Relaxed structures: LiAlSe2

One point defect at a time was put into LiAlSe2: Al vacancy; Se vacancy (site 1 of 2); Se vacancy (site 2 of 2). The perfect cell has 32 atoms. Its lattice was held, and the atoms relaxed.

A neutral Al vacancy in LiAlSe2 (Pna21), 32-atom cell, spin-polarized, relaxed in HSE06:
31
Lattice="-6.8589 0 -6.5572 6.8589 0 -6.5572 0 -8.2815 -6.5572" pbc="T T T"
Se 0.644 -7.198 -17.108
Al -0.419 -5.138 -16.426
Se 3.061 -7.318 -14.009
Se -0.5 -5.163 -14.003
Se -3.699 -7.424 -13.938
Al 0.389 -3.122 -13.179
Li -2.862 -5.125 -13.125
Li 3.967 -5.101 -13.078
Li -6.065 -7.576 -13.044
Li 0.874 -6.903 -12.855
Se 0.453 -3.098 -10.794
Se -3.013 -0.881 -10.701
Se -2.811 -5.305 -10.619
Se 4.101 -5.195 -10.516
Se 0.624 -6.994 -10.306
Al -3.91 -7.288 -9.858
Li -3.962 -3.131 -9.902
Li -0.654 -1.044 -9.877
Al 2.977 -7.165 -9.764
Al -0.608 -4.96 -9.8
Li 2.774 -3.1 -9.639
Se -0.655 -4.279 -7.455
Se -4.226 -3.128 -7.368
Se -0.769 -1.896 -7.435
Se 6.169 -1.142 -7.382
Se 2.699 -3.03 -7.022
Al -2.973 -1.292 -6.592
Al 3.911 -1.092 -6.535
Se 0.613 -3.218 -4.202
Se -2.96 -1.033 -4.182
Li -0.533 -1.067 -3.414

A neutral Al vacancy in LiAlSe2 (Pna21), 32-atom cell, spin-polarized, relaxed in PBEsol:
31
Lattice="-6.8268 0 -6.5201 6.8268 0 -6.5201 0 -8.2554 -6.5201" pbc="T T T"
Se 0.621 -7.185 -17.039
Al -0.418 -5.119 -16.329
Se 3.052 -7.273 -13.925
Se -0.497 -5.18 -13.905
Se -3.651 -7.388 -13.839
Li -2.858 -5.076 -13.075
Al 0.391 -3.125 -13.107
Li -6.045 -7.513 -13.025
Li 3.956 -5.082 -12.998
Li 0.856 -6.942 -12.762
Se 0.459 -3.071 -10.719
Se -2.806 -5.277 -10.579
Se -2.998 -0.886 -10.639
Se 4.064 -5.154 -10.453
Se 0.604 -6.987 -10.211
Li -3.942 -3.121 -9.869
Al -3.902 -7.261 -9.812
Li -0.652 -1.032 -9.803
Al 2.967 -7.139 -9.702
Al -0.61 -4.937 -9.729
Li 2.751 -3.088 -9.564
Se -0.622 -4.27 -7.373
Se -4.194 -3.137 -7.353
Se -0.73 -1.875 -7.367
Se 6.153 -1.144 -7.37
Se 2.649 -3.008 -6.982
Al -2.954 -1.298 -6.548
Al 3.897 -1.09 -6.516
Se 0.607 -3.212 -4.202
Se -2.952 -1.048 -4.138
Li -0.526 -1.081 -3.419

A neutral Al vacancy in LiAlSe2 (Pna21), 32-atom cell, spin-polarized, relaxed in r2SCAN:
31
Lattice="-6.8559 0 -6.5619 6.8559 0 -6.5619 0 -8.2817 -6.5619" pbc="T T T"
Se 0.631 -7.189 -17.116
Al -0.444 -5.142 -16.406
Se -3.683 -7.429 -13.959
Se 3.057 -7.313 -14.02
Se -0.498 -5.172 -13.987
Al 0.399 -3.124 -13.185
Li -6.068 -7.507 -13.067
Li -2.865 -5.135 -13.125
Li 3.979 -5.104 -13.09
Li 0.838 -6.979 -12.87
Se 0.449 -3.097 -10.802
Se -3.025 -0.893 -10.725
Se -2.815 -5.297 -10.618
Se 4.087 -5.21 -10.529
Se 0.611 -7.002 -10.302
Al -3.92 -7.279 -9.863
Li -3.982 -3.133 -9.917
Li -0.659 -1.042 -9.882
Al 2.967 -7.178 -9.778
Al -0.607 -4.959 -9.804
Li 2.782 -3.098 -9.693
Se -0.619 -4.289 -7.452
Se -4.213 -3.129 -7.372
Se -0.748 -1.885 -7.424
Se 6.195 -1.128 -7.373
Se 2.77 -3.026 -7.114
Al -2.964 -1.292 -6.592
Al 3.929 -1.082 -6.557
Se -2.963 -1.017 -4.188
Se 0.567 -3.217 -4.149
Li -0.548 -1.064 -3.394

A neutral Se vacancy (site 1 of 2) in LiAlSe2 (Pna21), 32-atom cell, relaxed in HSE06:
31
Lattice="-6.8589 0 -6.5572 6.8589 0 -6.5572 0 -8.2815 -6.5572" pbc="T T T"
Se 0.631 -7.12 -17.173
Se -0.356 -4.988 -14.311
Se 2.914 -7.378 -13.987
Se -3.793 -7.314 -13.976
Li 0.512 -7.226 -13.212
Li 3.947 -5.188 -13.165
Li -2.692 -5.14 -13.211
Al 0.473 -3.095 -13.16
Se 0.392 -3.163 -10.739
Se -2.941 -0.92 -10.669
Se 0.722 -7.088 -10.607
Se -2.753 -5.337 -10.602
Se 4.086 -5.175 -10.622
Al 6.501 -4.904 -10.27
Al -3.978 -7.259 -9.829
Al 3.009 -7.166 -9.822
Al -0.484 -5.177 -9.806
Li -3.765 -3.138 -9.813
Li 2.733 -3.172 -9.669
Li -0.55 -1.004 -9.67
Se -0.491 -5.201 -7.413
Se -4.1 -2.977 -7.32
Se 6.142 -1.142 -7.325
Se 2.651 -3.099 -7.021
Se -0.597 -1.32 -7.001
Li 0.627 -7.33 -6.602
Al -2.913 -1.068 -6.5
Al 3.868 -1.093 -6.513
Al 0.378 -3.39 -6.055
Se -3.057 -1.023 -4.093
Li -0.701 -0.743 -3.269

A neutral Se vacancy (site 1 of 2) in LiAlSe2 (Pna21), 32-atom cell, relaxed in PBEsol:
31
Lattice="-6.8268 0 -6.5201 6.8268 0 -6.5201 0 -8.2554 -6.5201" pbc="T T T"
Se 0.61 -7.112 -17.081
Se -0.341 -4.994 -14.211
Se -3.769 -7.268 -13.881
Se 2.897 -7.34 -13.889
Li 0.505 -7.201 -13.127
Li 3.92 -5.151 -13.102
Li -2.656 -5.12 -13.127
Al 0.48 -3.079 -13.079
Se 0.39 -3.127 -10.66
Se 0.715 -7.061 -10.551
Se 4.067 -5.13 -10.568
Se -2.916 -0.925 -10.591
Se -2.754 -5.312 -10.547
Al 6.48 -4.887 -10.193
Al -3.961 -7.243 -9.771
Al 3.003 -7.132 -9.767
Li -3.877 -3.135 -9.848
Al -0.488 -5.15 -9.739
Li 2.711 -3.17 -9.589
Li -0.547 -0.993 -9.579
Se -0.487 -5.192 -7.342
Se -4.075 -2.971 -7.323
Se 6.127 -1.135 -7.326
Se 2.657 -3.099 -6.972
Se -0.573 -1.303 -6.94
Li 0.629 -7.324 -6.574
Al -2.903 -1.067 -6.467
Al 3.869 -1.08 -6.475
Al 0.391 -3.374 -6.002
Se -3.055 -1.049 -4.059
Li -0.665 -0.809 -3.332

A neutral Se vacancy (site 1 of 2) in LiAlSe2 (Pna21), 32-atom cell, relaxed in r2SCAN:
31
Lattice="-6.8559 0 -6.5619 6.8559 0 -6.5619 0 -8.2817 -6.5619" pbc="T T T"
Se 0.631 -7.119 -17.185
Se -0.355 -4.99 -14.307
Se 2.914 -7.38 -13.997
Se -3.788 -7.313 -13.989
Li 0.511 -7.224 -13.213
Li 3.941 -5.183 -13.179
Li -2.691 -5.143 -13.209
Al 0.477 -3.092 -13.163
Se 0.392 -3.161 -10.744
Se -2.944 -0.919 -10.678
Se 0.72 -7.084 -10.608
Se -2.755 -5.338 -10.603
Se 4.086 -5.173 -10.631
Al 6.499 -4.905 -10.26
Li -3.821 -3.141 -9.85
Al -3.975 -7.263 -9.834
Al 3.008 -7.164 -9.83
Al -0.488 -5.173 -9.807
Li 2.735 -3.171 -9.673
Li -0.55 -1.002 -9.672
Se -0.488 -5.194 -7.414
Se -4.099 -2.973 -7.335
Se 6.145 -1.144 -7.338
Se 2.66 -3.097 -7.027
Se -0.595 -1.314 -7.004
Li 0.626 -7.331 -6.61
Al -2.913 -1.068 -6.506
Al 3.875 -1.088 -6.517
Al 0.387 -3.382 -6.062
Se -3.057 -1.026 -4.1
Li -0.677 -0.79 -3.3

A neutral Se vacancy (site 2 of 2) in LiAlSe2 (Pna21), 32-atom cell, relaxed in HSE06:
31
Lattice="-6.8589 0 -6.5572 6.8589 0 -6.5572 0 -8.2815 -6.5572" pbc="T T T"
Al 0.03 -5.459 -16.349
Se -3.814 -7.254 -13.971
Se 2.905 -7.279 -13.945
Se -0.371 -5.147 -13.94
Li -2.781 -5.081 -13.12
Al 0.523 -3.129 -13.084
Li 4.023 -5.177 -13.028
Li 0.599 -7.254 -12.933
Se 0.54 -3.214 -10.675
Se -2.986 -0.975 -10.727
Se -2.815 -5.187 -10.558
Se 4.457 -5.411 -10.524
Se 0.687 -7.15 -10.375
Li 3.009 -3.18 -9.888
Al 3.076 -7.205 -9.813
Al -4.376 -6.917 -9.788
Al -0.544 -5.148 -9.798
Li -4.044 -3.071 -9.812
Li -0.772 -1.359 -9.656
Li 0.578 -7.333 -7.589
Se -0.491 -5.059 -7.398
Se 2.762 -2.991 -7.322
Se 6.173 -1.196 -7.302
Se -4.051 -2.981 -7.23
Se -0.678 -1.099 -7.138
Al 3.891 -1.014 -6.584
Al 0.519 -3.095 -6.484
Al -3.001 -0.982 -6.435
Se 0.441 -3.209 -4.1
Se -3.314 -0.73 -4.081
Li -0.815 -1.058 -3.33

A neutral Se vacancy (site 2 of 2) in LiAlSe2 (Pna21), 32-atom cell, relaxed in PBEsol:
31
Lattice="-6.8268 0 -6.5201 6.8268 0 -6.5201 0 -8.2554 -6.5201" pbc="T T T"
Al 0.025 -5.45 -16.264
Se -3.796 -7.212 -13.871
Se 2.885 -7.247 -13.86
Se -0.37 -5.154 -13.853
Li -2.764 -5.051 -13.053
Li 3.982 -5.155 -12.956
Al 0.525 -3.129 -13.006
Li 0.595 -7.242 -12.843
Se -2.962 -0.984 -10.652
Se 0.556 -3.198 -10.596
Se 4.429 -5.385 -10.473
Se -2.818 -5.165 -10.512
Se 0.667 -7.144 -10.31
Al 3.056 -7.185 -9.753
Li 3.022 -3.196 -9.848
Li -4.029 -3.064 -9.761
Al -4.367 -6.902 -9.741
Al -0.551 -5.128 -9.733
Li -0.708 -1.278 -9.634
Li 0.574 -7.313 -7.551
Se -0.505 -5.057 -7.331
Se 2.753 -2.993 -7.299
Se 6.153 -1.196 -7.27
Se -4.019 -2.984 -7.205
Se -0.663 -1.079 -7.108
Al 3.872 -1.015 -6.547
Al 0.514 -3.084 -6.447
Al -2.983 -0.98 -6.399
Se 0.426 -3.185 -4.06
Se -3.308 -0.746 -4.042
Li -0.824 -1.046 -3.32

A neutral Se vacancy (site 2 of 2) in LiAlSe2 (Pna21), 32-atom cell, relaxed in r2SCAN:
31
Lattice="-6.8559 0 -6.5619 6.8559 0 -6.5619 0 -8.2817 -6.5619" pbc="T T T"
Al 0.014 -5.461 -16.364
Se -3.811 -7.255 -13.98
Se 2.905 -7.284 -13.958
Se -0.372 -5.147 -13.953
Li -2.783 -5.082 -13.128
Al 0.524 -3.133 -13.09
Li 4.013 -5.176 -13.041
Li 0.595 -7.256 -12.941
Se 0.535 -3.22 -10.683
Se -2.975 -0.973 -10.73
Se -2.819 -5.194 -10.565
Se 4.439 -5.413 -10.535
Se 0.678 -7.153 -10.382
Li 3.01 -3.188 -9.896
Al 3.065 -7.21 -9.817
Al -4.376 -6.928 -9.797
Al -0.551 -5.149 -9.799
Li -4.033 -3.071 -9.817
Li -0.721 -1.296 -9.689
Li 0.573 -7.331 -7.58
Se -0.494 -5.056 -7.4
Se 2.762 -2.991 -7.325
Se 6.173 -1.197 -7.298
Se -4.049 -2.981 -7.238
Se -0.674 -1.098 -7.149
Al 3.891 -1.016 -6.582
Al 0.52 -3.094 -6.488
Al -2.996 -0.983 -6.443
Se 0.444 -3.212 -4.105
Se -3.311 -0.738 -4.089
Li -0.811 -1.061 -3.331
